Relaxed structures: CsLuTe2

In CsLuTe2, one Lu atom in 8 was replaced by Y or Zr. All runs used one cell of 32 atoms, in which the atoms and the lattice relaxed.

CsLuTe2 (P63/mmc), relaxed in r2SCAN:
{"group": "P6_3/mmc", "cell": {"a": 4.461, "c": 17.775}, "sites": [["Cs", "2d", "1/3", "2/3", 0.75], ["Lu", "2a", 0, 0, 0], ["Te", "4f", "1/3", "2/3", 0.0933]]}

CsLuTe2 (P63/mmc), relaxed in r2SCAN+D3(BJ):
{"group": "P6_3/mmc", "cell": {"a": 4.427, "c": 17.674}, "sites": [["Cs", "2d", "1/3", "2/3", 0.75], ["Lu", "2a", 0, 0, 0], ["Te", "4f", "1/3", "2/3", 0.094]]}

CsLuTe2 (P63/mmc), relaxed in HSEsol:
{"group": "P6_3/mmc", "cell": {"a": 4.412, "c": 17.496}, "sites": [["Cs", "2d", "1/3", "2/3", 0.75], ["Lu", "2a", 0, 0, 0], ["Te", "4f", "1/3", "2/3", 0.0945]]}

Y substituting for Lu in CsLuTe2 (P63/mmc), 1 in 8, relaxed in r2SCAN:
{"group": "P-3m1", "cell": {"a": 8.942, "c": 17.78}, "sites": [["Cs", "2d", "1/3", "2/3", 0.7485], ["Cs", "6i", 0.1667, 0.3335, 0.25], ["Lu", "1b", 0, 0, 0.5], ["Lu", "3e", 0, 0.5, 0], ["Lu", "3f", 0, 0.5, 0.5], ["Te", "2d", "1/3", "2/3", 0.0932], ["Te", "2d", "1/3", "2/3", 0.4069], ["Te", "6i", 0.1666, 0.3331, 0.593], ["Te", "6i", 0.1689, 0.3377, 0.9058], ["Y", "1a", 0, 0, 0]]}

Y substituting for Lu in CsLuTe2 (P63/mmc), 1 in 8, relaxed in PBEsol:
{"group": "P-3m1", "cell": {"a": 8.803, "c": 17.479}, "sites": [["Cs", "2d", "1/3", "2/3", 0.7485], ["Cs", "6i", 0.1667, 0.3334, 0.25], ["Lu", "1b", 0, 0, 0.5], ["Lu", "3e", 0, 0.5, 0], ["Lu", "3f", 0, 0.5, 0.5], ["Te", "2d", "1/3", "2/3", 0.0945], ["Te", "2d", "1/3", "2/3", 0.4056], ["Te", "6i", 0.1665, 0.3331, 0.5943], ["Te", "6i", 0.1688, 0.3377, 0.9045], ["Y", "1a", 0, 0, 0]]}

Y substituting for Lu in CsLuTe2 (P63/mmc), 1 in 8, relaxed in r2SCAN+D3(BJ):
{"group": "P-3m1", "cell": {"a": 8.872, "c": 17.682}, "sites": [["Cs", "2d", "1/3", "2/3", 0.7484], ["Cs", "6i", 0.1667, 0.3335, 0.25], ["Lu", "1b", 0, 0, 0.5], ["Lu", "3e", 0, 0.5, 0], ["Lu", "3f", 0, 0.5, 0.5], ["Te", "2d", "1/3", "2/3", 0.0939], ["Te", "2d", "1/3", "2/3", 0.4062], ["Te", "6i", 0.1665, 0.3331, 0.5937], ["Te", "6i", 0.1689, 0.3377, 0.905], ["Y", "1a", 0, 0, 0]]}

Y substituting for Lu in CsLuTe2 (P63/mmc), 1 in 8, relaxed in HSEsol:
{"group": "P-3m1", "cell": {"a": 8.839, "c": 17.503}, "sites": [["Cs", "2d", "1/3", "2/3", 0.7487], ["Cs", "6i", 0.1667, 0.3334, 0.25], ["Lu", "1b", 0, 0, 0.5], ["Lu", "3e", 0, 0.5, 0], ["Lu", "3f", 0, 0.5, 0.5], ["Te", "2d", "1/3", "2/3", 0.0944], ["Te", "2d", "1/3", "2/3", 0.4057], ["Te", "6i", 0.1666, 0.3331, 0.5942], ["Te", "6i", 0.1685, 0.3371, 0.9048], ["Y", "1a", 0, 0, 0]]}

Zr substituting for Lu in CsLuTe2 (P63/mmc), 1 in 8, spin-polarized, relaxed in r2SCAN:
{"group": "P-3m1", "cell": {"a": 8.879, "c": 17.772}, "sites": [["Cs", "2d", "1/3", "2/3", 0.7523], ["Cs", "6i", 0.1665, 0.333, 0.25], ["Lu", "1b", 0, 0, 0.5], ["Lu", "3e", 0, 0.5, 0], ["Lu", "3f", 0, 0.5, 0.5], ["Te", "2d", "1/3", "2/3", 0.0934], ["Te", "2d", "1/3", "2/3", 0.4063], ["Te", "6i", 0.1636, 0.3272, 0.9077], ["Te", "6i", 0.1668, 0.3337, 0.5938], ["Zr", "1a", 0, 0, 0]]}

Zr substituting for Lu in CsLuTe2 (P63/mmc), 1 in 8, spin-polarized, relaxed in PBEsol:
{"group": "P-3m1", "cell": {"a": 8.729, "c": 17.482}, "sites": [["Cs", "2d", "1/3", "2/3", 0.7527], ["Cs", "6i", 0.1665, 0.333, 0.2502], ["Lu", "1b", 0, 0, 0.5], ["Lu", "3e", 0, 0.5, 0], ["Lu", "3f", 0, 0.5, 0.5], ["Te", "2d", "1/3", "2/3", 0.0949], ["Te", "2d", "1/3", "2/3", 0.4049], ["Te", "6i", 0.163, 0.326, 0.9064], ["Te", "6i", 0.1669, 0.3338, 0.5953], ["Zr", "1a", 0, 0, 0]]}

Zr substituting for Lu in CsLuTe2 (P63/mmc), 1 in 8, spin-polarized, relaxed in r2SCAN+D3(BJ):
{"group": "P-3m1", "cell": {"a": 8.807, "c": 17.677}, "sites": [["Cs", "2d", "1/3", "2/3", 0.7524], ["Cs", "6i", 0.1665, 0.3331, 0.25], ["Lu", "1b", 0, 0, 0.5], ["Lu", "3e", 0, 0.5, 0], ["Lu", "3f", 0, 0.5, 0.5], ["Te", "2d", "1/3", "2/3", 0.0942], ["Te", "2d", "1/3", "2/3", 0.4056], ["Te", "6i", 0.1636, 0.3273, 0.9069], ["Te", "6i", 0.1669, 0.3337, 0.5945], ["Zr", "1a", 0, 0, 0]]}
